Magnetic moments of NdCo4B4 (P42/n)

The starting structure is Materials Project mp-581471.

Method
VASP relaxed the atoms and the lattice in PBE, with PBE PAW potentials (B, Co, Nd_3), a 520 eV cutoff, Gaussian smearing of 0.1 eV and 4×4×7 k-points along the computed cell's own vectors. The spins are collinear and spin–orbit coupling is left out, so no moment has an orbital part. An atom's moment is the part within a sphere round it, so the atoms' moments needn't add up to the cell's.

Computing times, on virtual CPUs of a shared server
Method | k-points | Work | Runs | Total CPU time
PBE (VASP) | 4×4×7 | 1 cell of 18 atoms, relaxed | 4 | 40 min
A total includes any relaxation, mostly from another method's geometry, and further runs for band edges, spin states, other properties or references, whose cells and meshes can differ.

The 4f electrons of Nd are frozen in the core, as in Nd³⁺, so no computed moment includes theirs. By Hund's rules the free ion has 3.27 μB, from spin and orbit together, and a crystal's field can lower that. The PBE formation energy is against the pure elements, each relaxed by the same method, and has no fitted corrections. In a test on known compounds, such values lay typically 0.05 eV per atom from measured enthalpies, and over 0.18 in one case of ten. It doesn't show whether the crystal is stable against other compounds.

Results
Net spin moment of the 18-atom cell, without the 4f electrons of Nd: PBE gives 0.00 μB
Formation energy: PBE gives −0.465 eV/atom
Volume: PBE gives 10.49 Å³ per atom

In PBE the state given has no atom with a moment of 0.1 μB or more, and no gap or one of under 0.1 eV. Its spins started with sizes of 2.5 μB on Co. The crystal was first relaxed from a start with parallel spins, and two other patterns of signs were then tried at that geometry. Both ended with much the same moments as the first. An order that wasn't tried may lie lower. The relaxation kept the symmetry of the atoms and their starting spins. Any distortions of under 0.02 Å were then averaged out.

Structure
The crystal is tetragonal (P42/n). Its 18-atom cell in extended XYZ format, in Å:
18
Lattice="7.0549 0 0 0 7.0549 0 0 0 3.7952" pbc="T T T"
B 4.671 1.431 3.4
B 2.384 5.624 3.4
B 4.958 5.911 1.503
B 1.143 4.958 2.292
B 5.911 2.097 2.292
B 1.431 2.384 0.395
B 5.624 4.671 0.395
B 2.097 1.143 1.503
Co 1.004 4.344 0.405
Co 6.238 4.532 2.303
Co 6.051 2.711 0.405
Co 2.523 6.238 1.493
Co 4.344 6.051 3.39
Co 4.532 0.817 1.493
Co 0.817 2.523 2.303
Co 2.711 1.004 3.39
Nd 3.527 3.527 1.898
Nd 0 0 0

Spin moments in μB, without the 4f electrons of Nd, in the same order of atoms:
PBE: 0.00 0.00 0.00 0.00 0.00 0.00 0.00 0.00 0.00 0.00 0.00 0.00 0.00 0.00 0.00 0.00 0.00 0.00

Experiment
The measured lattice constant a is 7.07 Å (Crystallography Open Database entry 1511718, 1978), while PBE gives 7.055 Å. The measured lattice constant c is 3.822 Å (Crystallography Open Database entry 1511718, 1978), while PBE gives 3.795 Å.